Relaxed structures: C4H9NO3

In C4H9NO3, every O atom was replaced by S or Se. Each began in the structure of C4H9NO3, and the atoms and the lattice relaxed within its symmetry.

C4H9NO3 (P212121), relaxed in HSE06+D3 (VASP):
{"group": "P2_12_12_1", "cell": {"a": 5.086, "b": 7.656, "c": 13.482}, "sites": [["C", "4a", 0.0374, 0.4289, 0.754], ["C", "4a", 0.0872, 0.083, 0.5395], ["C", "4a", 0.1342, 0.3536, 0.8522], ["C", "4a", 0.1661, 0.4908, 0.9336], ["H", "4a", 0.0069, 0.7579, 0.6213], ["H", "4a", 0.0185, 0.1659, 0.2036], ["H", "4a", 0.0271, 0.765, 0.4053], ["H", "4a", 0.0533, 0.1627, 0.4737], ["H", "4a", 0.15, 0.8586, 0.3039], ["H", "4a", 0.1552, 0.1679, 0.599], ["H", "4a", 0.1877, 0.4129, 0.4088], ["H", "4a", 0.206, 0.5286, 0.5743], ["H", "4a", 0.2415, 0.9889, 0.5218], ["N", "4a", 0.1134, 0.7389, 0.338], ["O", "4a", 0.2055, 0.9579, 0.7525], ["O", "4a", 0.2077, 0.4572, 0.6891], ["O", "4a", 0.234, 0.604, 0.5156]]}

C4H9NO3 (P212121), relaxed in rVV10 (our DFT code):
{"group": "P2_12_12_1", "cell": {"a": 5.096, "b": 7.557, "c": 13.694}, "sites": [["C", "4a", 0.0509, 0.4213, 0.7532], ["C", "4a", 0.0789, 0.087, 0.544], ["C", "4a", 0.1461, 0.349, 0.8523], ["C", "4a", 0.1774, 0.4936, 0.9306], ["H", "4a", 0.0043, 0.2523, 0.8797], ["H", "4a", 0.0125, 0.7728, 0.4074], ["H", "4a", 0.0365, 0.1744, 0.2018], ["H", "4a", 0.0455, 0.1741, 0.481], ["H", "4a", 0.1365, 0.8699, 0.3069], ["H", "4a", 0.1507, 0.168, 0.6049], ["H", "4a", 0.1761, 0.4089, 0.4048], ["H", "4a", 0.2014, 0.5191, 0.5723], ["H", "4a", 0.2312, 0.9907, 0.5238], ["N", "4a", 0.0985, 0.7473, 0.34], ["O", "4a", 0.1948, 0.9467, 0.7553], ["O", "4a", 0.2196, 0.5993, 0.5144], ["O", "4a", 0.2248, 0.4511, 0.6894]]}

C4H9NO3 (P212121), relaxed in r2SCAN+D3(BJ) (our DFT code):
{"group": "P2_12_12_1", "cell": {"a": 5.071, "b": 7.53, "c": 13.565}, "sites": [["C", "4a", 0.0533, 0.4235, 0.752], ["C", "4a", 0.0773, 0.0847, 0.5443], ["C", "4a", 0.147, 0.3489, 0.8509], ["C", "4a", 0.1784, 0.4917, 0.9302], ["H", "4a", 0.0054, 0.252, 0.8776], ["H", "4a", 0.0127, 0.7699, 0.406], ["H", "4a", 0.0355, 0.1725, 0.2033], ["H", "4a", 0.0437, 0.1706, 0.4808], ["H", "4a", 0.1341, 0.8675, 0.3058], ["H", "4a", 0.149, 0.1659, 0.6049], ["H", "4a", 0.1753, 0.4111, 0.4043], ["H", "4a", 0.2036, 0.5228, 0.5715], ["H", "4a", 0.2288, 0.9881, 0.5243], ["N", "4a", 0.0978, 0.7454, 0.3386], ["O", "4a", 0.1908, 0.9485, 0.7567], ["O", "4a", 0.2201, 0.6014, 0.5132], ["O", "4a", 0.2275, 0.4552, 0.689]]}

C4H9NO3 (P212121), relaxed in r2SCAN+D4 (our DFT code):
{"group": "P2_12_12_1", "cell": {"a": 5.079, "b": 7.576, "c": 13.566}, "sites": [["C", "4a", 0.0527, 0.4266, 0.7523], ["C", "4a", 0.079, 0.0825, 0.5431], ["C", "4a", 0.1465, 0.3506, 0.8507], ["C", "4a", 0.1766, 0.4905, 0.9311], ["H", "4a", 0.0055, 0.2532, 0.8766], ["H", "4a", 0.0134, 0.7678, 0.4053], ["H", "4a", 0.0345, 0.1689, 0.2035], ["H", "4a", 0.0469, 0.165, 0.4783], ["H", "4a", 0.1338, 0.8632, 0.3046], ["H", "4a", 0.1485, 0.166, 0.603], ["H", "4a", 0.1768, 0.4122, 0.4064], ["H", "4a", 0.2046, 0.5265, 0.5721], ["H", "4a", 0.2313, 0.9861, 0.525], ["N", "4a", 0.0982, 0.7424, 0.338], ["O", "4a", 0.1907, 0.9529, 0.7559], ["O", "4a", 0.2234, 0.604, 0.5137], ["O", "4a", 0.2264, 0.4581, 0.6892]]}

C4H9NS3 (P212121), relaxed in rVV10 (our DFT code):
{"group": "P2_12_12_1", "cell": {"a": 6.067, "b": 7.932, "c": 16.801}, "sites": [["C", "4a", 0.0079, 0.1372, 0.5776], ["C", "4a", 0.0451, 0.4203, 0.7771], ["C", "4a", 0.1184, 0.3559, 0.8591], ["C", "4a", 0.1713, 0.5023, 0.917], ["H", "4a", 0.0124, 0.7757, 0.6162], ["H", "4a", 0.0238, 0.2058, 0.6341], ["H", "4a", 0.0365, 0.728, 0.9691], ["H", "4a", 0.0559, 0.6901, 0.3198], ["H", "4a", 0.1162, 0.7916, 0.405], ["H", "4a", 0.1683, 0.0811, 0.5626], ["H", "4a", 0.1727, 0.4399, 0.3977], ["H", "4a", 0.1953, 0.4594, 0.5538], ["H", "4a", 0.2185, 0.865, 0.3171], ["N", "4a", 0.1803, 0.7545, 0.3505], ["S", "4a", 0.2196, 0.4041, 0.0163], ["S", "4a", 0.2312, 0.9266, 0.7393], ["S", "4a", 0.241, 0.4854, 0.7136]]}

C4H9NS3 (P212121), relaxed in r2SCAN+D3(BJ) (our DFT code):
{"group": "P2_12_12_1", "cell": {"a": 6.096, "b": 7.957, "c": 16.736}, "sites": [["C", "4a", 0.0007, 0.1371, 0.5781], ["C", "4a", 0.0442, 0.4245, 0.7772], ["C", "4a", 0.1175, 0.3571, 0.8583], ["C", "4a", 0.1728, 0.5007, 0.9166], ["H", "4a", 0.0124, 0.7779, 0.6174], ["H", "4a", 0.0138, 0.2055, 0.6343], ["H", "4a", 0.0453, 0.7256, 0.9688], ["H", "4a", 0.0654, 0.6872, 0.3168], ["H", "4a", 0.1188, 0.7869, 0.4024], ["H", "4a", 0.1606, 0.0837, 0.5636], ["H", "4a", 0.1713, 0.4446, 0.3973], ["H", "4a", 0.1921, 0.4662, 0.5521], ["H", "4a", 0.2231, 0.8612, 0.3155], ["N", "4a", 0.1846, 0.7515, 0.3485], ["S", "4a", 0.2168, 0.4018, 0.0148], ["S", "4a", 0.2287, 0.9347, 0.7376], ["S", "4a", 0.2382, 0.4882, 0.714]]}

C4H9NS3 (P212121), relaxed in r2SCAN+D4 (our DFT code):
{"group": "P2_12_12_1", "cell": {"a": 6.112, "b": 8.003, "c": 16.757}, "sites": [["C", "4a", 0.0013, 0.1371, 0.5775], ["C", "4a", 0.0418, 0.4274, 0.7775], ["C", "4a", 0.1152, 0.359, 0.8582], ["C", "4a", 0.1707, 0.5009, 0.9169], ["H", "4a", 0.0139, 0.2058, 0.6335], ["H", "4a", 0.0142, 0.7798, 0.6177], ["H", "4a", 0.045, 0.7245, 0.9695], ["H", "4a", 0.069, 0.6841, 0.3163], ["H", "4a", 0.1213, 0.7842, 0.4016], ["H", "4a", 0.1611, 0.0845, 0.5631], ["H", "4a", 0.1733, 0.4451, 0.3979], ["H", "4a", 0.193, 0.4689, 0.5521], ["H", "4a", 0.2252, 0.8577, 0.3148], ["N", "4a", 0.1872, 0.7487, 0.3479], ["S", "4a", 0.2139, 0.401, 0.0147], ["S", "4a", 0.2304, 0.9385, 0.737], ["S", "4a", 0.2352, 0.4914, 0.7145]]}

C4H9NSe3 (P212121), relaxed in rVV10 (our DFT code):
{"group": "P2_12_12_1", "cell": {"a": 6.353, "b": 8.184, "c": 17.434}, "sites": [["C", "4a", 0.0226, 0.116, 0.5864], ["C", "4a", 0.0448, 0.4003, 0.775], ["C", "4a", 0.1108, 0.345, 0.855], ["C", "4a", 0.1554, 0.4916, 0.9084], ["H", "4a", 0.0136, 0.767, 0.6208], ["H", "4a", 0.0173, 0.7095, 0.9564], ["H", "4a", 0.0465, 0.1777, 0.6417], ["H", "4a", 0.0752, 0.6994, 0.3199], ["H", "4a", 0.1354, 0.7907, 0.4037], ["H", "4a", 0.1715, 0.0579, 0.5694], ["H", "4a", 0.1735, 0.4458, 0.541], ["H", "4a", 0.1985, 0.4489, 0.3893], ["H", "4a", 0.226, 0.8712, 0.32], ["N", "4a", 0.194, 0.7608, 0.35], ["Se", "4a", 0.2185, 0.4029, 0.0153], ["Se", "4a", 0.2425, 0.9002, 0.7463], ["Se", "4a", 0.2487, 0.4765, 0.7096]]}

C4H9NSe3 (P212121), relaxed in r2SCAN+D3(BJ) (our DFT code):
{"group": "P2_12_12_1", "cell": {"a": 6.394, "b": 8.221, "c": 17.354}, "sites": [["C", "4a", 0.0106, 0.1169, 0.5868], ["C", "4a", 0.0419, 0.4043, 0.7755], ["C", "4a", 0.1091, 0.3449, 0.8546], ["C", "4a", 0.1581, 0.488, 0.9087], ["H", "4a", 0.0142, 0.7683, 0.6215], ["H", "4a", 0.0278, 0.179, 0.642], ["H", "4a", 0.0325, 0.707, 0.9564], ["H", "4a", 0.0866, 0.698, 0.3165], ["H", "4a", 0.1387, 0.7882, 0.4007], ["H", "4a", 0.161, 0.064, 0.571], ["H", "4a", 0.1739, 0.4614, 0.5412], ["H", "4a", 0.1942, 0.4579, 0.39], ["H", "4a", 0.2324, 0.8684, 0.3179], ["N", "4a", 0.1998, 0.7594, 0.3478], ["Se", "4a", 0.2111, 0.3962, 0.0136], ["Se", "4a", 0.2402, 0.9097, 0.7431], ["Se", "4a", 0.2427, 0.476, 0.7103]]}

C4H9NSe3 (P212121), relaxed in r2SCAN+D4 (our DFT code):
{"group": "P2_12_12_1", "cell": {"a": 6.412, "b": 8.269, "c": 17.387}, "sites": [["C", "4a", 0.0097, 0.1168, 0.5868], ["C", "4a", 0.0409, 0.4063, 0.7755], ["C", "4a", 0.1081, 0.3463, 0.8543], ["C", "4a", 0.1577, 0.488, 0.9085], ["H", "4a", 0.0149, 0.77, 0.6219], ["H", "4a", 0.0266, 0.1789, 0.6417], ["H", "4a", 0.0338, 0.706, 0.9565], ["H", "4a", 0.0893, 0.6963, 0.3156], ["H", "4a", 0.1397, 0.7855, 0.3999], ["H", "4a", 0.1601, 0.0648, 0.571], ["H", "4a", 0.1723, 0.4644, 0.5408], ["H", "4a", 0.1947, 0.4586, 0.3901], ["H", "4a", 0.2338, 0.866, 0.3176], ["N", "4a", 0.2014, 0.7575, 0.3471], ["Se", "4a", 0.2099, 0.3955, 0.0132], ["Se", "4a", 0.2404, 0.9121, 0.743], ["Se", "4a", 0.2413, 0.4778, 0.7104]]}
